Relaxed structures: CsSrBr3

Films of CsSrBr3 with (11-20) faces were cut to different thicknesses. Each has the bulk's composition, and bare surfaces. The in-plane lattice was held at the bulk's, and all atoms relaxed.

CsSrBr3 (R3c), relaxed in PBEsol:
{"group": "R3c", "cell": {"a": 8.343, "c": 19.948}, "sites": [["Br", "18b", 0.0993, 0.3413, 0.3254], ["Cs", "6a", 0, 0, 0.0092], ["Sr", "6a", 0, 0, 0.2468]]}

The (11-20) surface of CsSrBr3 (R3c), 4.2 Å film, relaxed in PBEsol:
10
Lattice="8.2098 0.0528 0 -0.3442 11.7002 0 0 0 16.6364" pbc="T T F"
Br 2.535 2.829 6.96
Br 5.434 9.001 7.095
Br -0.041 5.9 7.861
Cs 3.929 5.921 8.056
Sr -0.03 2.963 8.258
Sr -0.202 8.813 8.379
Cs 4.101 0.071 8.581
Br 0.131 0.05 8.776
Br 5.606 3.151 9.541
Br 2.363 8.679 9.676

The (11-20) surface of CsSrBr3 (R3c), 8.4 Å film, relaxed in PBEsol:
20
Lattice="8.2098 0.0528 0 -0.3442 11.7002 0 0 0 20.8197" pbc="T T F"
Br 2.499 2.807 6.835
Br 5.482 8.991 6.827
Cs 3.951 5.919 7.6
Br -0.075 5.895 7.963
Cs 4.196 0.068 8.248
Sr 0.287 3.027 8.67
Sr 7.694 8.807 8.666
Br 0.021 0.045 8.903
Br 5.589 3.241 9.46
Br 2.392 8.632 9.463
Br 1.484 3.215 11.359
Br 6.497 8.659 11.356
Br 4.126 0.071 11.917
Sr 4.392 3.054 12.149
Sr 3.589 8.781 12.154
Cs 0.091 0.042 12.572
Br 4.03 5.921 12.856
Cs -0.154 5.892 13.219
Br 6.604 2.833 13.985
Br 1.377 8.965 13.993

The (11-20) surface of CsSrBr3 (R3c), 12.5 Å film, relaxed in PBEsol:
30
Lattice="8.2098 0.0528 0 -0.3442 11.7002 0 0 0 25.003" pbc="T T F"
Br 2.689 2.853 6.983
Br 5.27 8.871 7.021
Br 0.032 5.908 8.008
Sr 0.195 2.995 8.429
Cs 3.873 5.907 8.392
Cs 4.21 0.063 8.536
Sr 7.77 8.832 8.461
Br 8.177 0.096 8.628
Br 5.738 3.175 9.924
Br 2.227 8.763 9.971
Br 1.502 3.138 11.035
Br 6.505 8.691 11.088
Br 4.149 0.085 12.242
Cs 0.098 0.035 12.334
Sr 4.086 3.012 12.487
Sr 3.914 8.862 12.516
Cs -0.074 5.885 12.669
Br 3.977 5.936 12.761
Br 6.677 2.841 13.915
Br 1.33 8.989 13.968
Br 2.399 2.913 15.032
Br 5.566 9.025 15.079
Br 8.005 5.946 16.375
Sr 7.942 2.982 16.542
Cs 4.038 5.913 16.467
Cs 4.045 0.057 16.611
Sr 0.023 8.845 16.574
Br 0.205 0.058 16.995
Br 5.442 3.021 17.982
Br 2.516 8.703 18.02

The (11-20) surface of CsSrBr3 (R3c), 16.7 Å film, relaxed in PBEsol:
40
Lattice="8.2098 0.0528 0 -0.3442 11.7002 0 0 0 29.1863" pbc="T T F"
Br 2.755 2.888 7.039
Br 5.218 8.864 7.038
Br 0.029 5.904 8.127
Sr 0.275 2.989 8.505
Cs 3.897 5.925 8.508
Sr 7.695 8.83 8.511
Cs 4.226 0.072 8.571
Br 8.148 0.096 8.655
Br 5.824 3.197 9.977
Br 2.149 8.791 9.988
Br 1.591 3.065 11.116
Br 6.386 8.644 11.119
Br 4.287 0.08 12.242
Cs 8.195 0.074 12.383
Sr 4.23 3.005 12.528
Sr 3.758 8.861 12.533
Cs -0.052 5.875 12.648
Br 3.895 5.927 12.801
Br 6.764 2.885 14.095
Br 1.22 8.999 14.092
Br 2.66 2.858 15.091
Br 5.325 9.025 15.094
Br 7.999 5.953 16.386
Cs 4.053 5.901 16.539
Sr 0.125 2.979 16.659
Sr 7.863 8.887 16.653
Cs 4.09 0.047 16.804
Br 0.182 0.054 16.944
Br 5.696 3.091 18.07
Br 2.281 8.618 18.067
Br 1.719 3.171 19.209
Br 6.254 8.818 19.199
Br 4.043 0.07 20.531
Cs 0.121 0.046 20.615
Sr 4.38 3.015 20.681
Cs 8.002 5.952 20.678
Sr 3.59 8.803 20.676
Br 4.133 5.931 21.06
Br 6.859 2.914 22.147
Br 1.113 8.837 22.148
